Crystal record: Fe3TeO6 (R3)

This crystal was derived from Ni3TeO6 (R3) by replacing Ni by Fe.

How was it computed?
The geometry is from PBEsol (VASP, 520 eV cutoff) under symmetry constraints. Values from the machine-learned potential MACE-MPA-0 follow a separate relaxation.

Computing times, on virtual CPUs of a shared server
Method | k-points | One run
PBEsol (VASP) | 7×7×7 | 6.1 min on 2 CPUs
MACE-MPA-0 | n/a | under 1 s on 1 CPU
One run is the wall time to compute the 10-atom cell from scratch, at fixed geometry with those k-points, plus any analysis of its bands, orbitals and charges, which differs between methods.

PBEsol often misses the gap of magnetic compounds like this one. Bulk Fe3TeO6 was computed with one antiparallel order, which can lower its symmetry. At its relaxed geometry under PBEsol, the parallel order ends about 310 meV per magnetic atom higher, and no other order was tried.

Where are the atoms?
The crystal is trigonal (R3). Its primitive cell in POSCAR format:
Fe3TeO6
1.0
-2.608 -1.5057 -4.6022
0 3.0115 -4.6022
2.608 -1.5057 -4.6022
O Fe Te
6 3 1
Direct
0.1931 0.8572 0.6135
0.6135 0.1931 0.8572
0.8572 0.6135 0.1931
0.3761 0.6965 0.0857
0.6965 0.0857 0.3761
0.0857 0.3761 0.6965
0.9915 0.9915 0.9915
0.7803 0.7803 0.7803
0.4934 0.4934 0.4934
0.2812 0.2812 0.2812

What is known of its stability?
At 0 K, MACE-MPA-0 finds it unstable, with imaginary vibration in a supercell of 80 atoms (down to 29i cm⁻¹).

What does the calculation predict?
Method | Formation energy (eV/atom) | Spin moment per atom (μB) | Volume per atom (Å³) | Bulk modulus (GPa)
PBEsol | −1.130 | 0.41 | 10.84 | n/a
MACE-MPA-0 | n/a | n/a | 11.87 | 86

It has no band gap in PBEsol, and the states at the Fermi level are mainly Fe d. Local-orbital PBE in the program CP2K has no result, as it didn't converge within the allowed steps.